Relaxed structures: ReRuB4

In ReRuB4, one Ru atom in 4 was replaced by Mn or Cu. All runs used one cell of 24 atoms, in which the atoms and the lattice relaxed.

Mn substituting for Ru in ReRuB4 (P-6m2), 1 in 4, relaxed in r2SCAN (VASP):
{"group": "P-6m2", "cell": {"a": 5.786, "c": 7.321}, "sites": [["B", "2g", 0, 0, 0.2906], ["B", "2i", "2/3", "1/3", 0.1988], ["B", "6n", 0.0016, 0.5008, 0.2978], ["B", "6n", 0.1637, 0.3275, 0.1954], ["Mn", "1a", 0, 0, 0], ["Re", "1f", "2/3", "1/3", 0.5], ["Re", "3k", 0.1662, 0.3323, 0.5], ["Ru", "3j", 0.5005, 0.001, 0]]}

Mn substituting for Ru in ReRuB4 (P-6m2), 1 in 4, relaxed in PBEsol (VASP):
{"group": "P-6m2", "cell": {"a": 5.759, "c": 7.31}, "sites": [["B", "2g", 0, 0, 0.2906], ["B", "2i", "2/3", "1/3", 0.1982], ["B", "6n", 0.0016, 0.5008, 0.2977], ["B", "6n", 0.1638, 0.3277, 0.1948], ["Mn", "1a", 0, 0, 0], ["Re", "1f", "2/3", "1/3", 0.5], ["Re", "3k", 0.1661, 0.3322, 0.5], ["Ru", "3j", 0.5004, 0.0009, 0]]}

Cu substituting for Ru in ReRuB4 (P-6m2), 1 in 4, relaxed in r2SCAN (VASP):
{"group": "P-6m2", "cell": {"a": 5.816, "c": 7.34}, "sites": [["B", "2g", 0, 0, 0.2917], ["B", "2i", "2/3", "1/3", 0.1979], ["B", "6n", 0.0011, 0.5006, 0.2986], ["B", "6n", 0.1672, 0.3344, 0.2018], ["Cu", "1a", 0, 0, 0], ["Re", "1f", "2/3", "1/3", 0.5], ["Re", "3k", 0.1662, 0.3325, 0.5], ["Ru", "3j", 0.5012, 0.0024, 0]]}

Cu substituting for Ru in ReRuB4 (P-6m2), 1 in 4, relaxed in PBEsol (VASP):
{"group": "P-6m2", "cell": {"a": 5.789, "c": 7.325}, "sites": [["B", "2g", 0, 0, 0.2928], ["B", "2i", "2/3", "1/3", 0.1972], ["B", "6n", 0.001, 0.5005, 0.2983], ["B", "6n", 0.167, 0.3341, 0.2005], ["Cu", "1a", 0, 0, 0], ["Re", "1f", "2/3", "1/3", 0.5], ["Re", "3k", 0.1662, 0.3324, 0.5], ["Ru", "3j", 0.5012, 0.0023, 0]]}
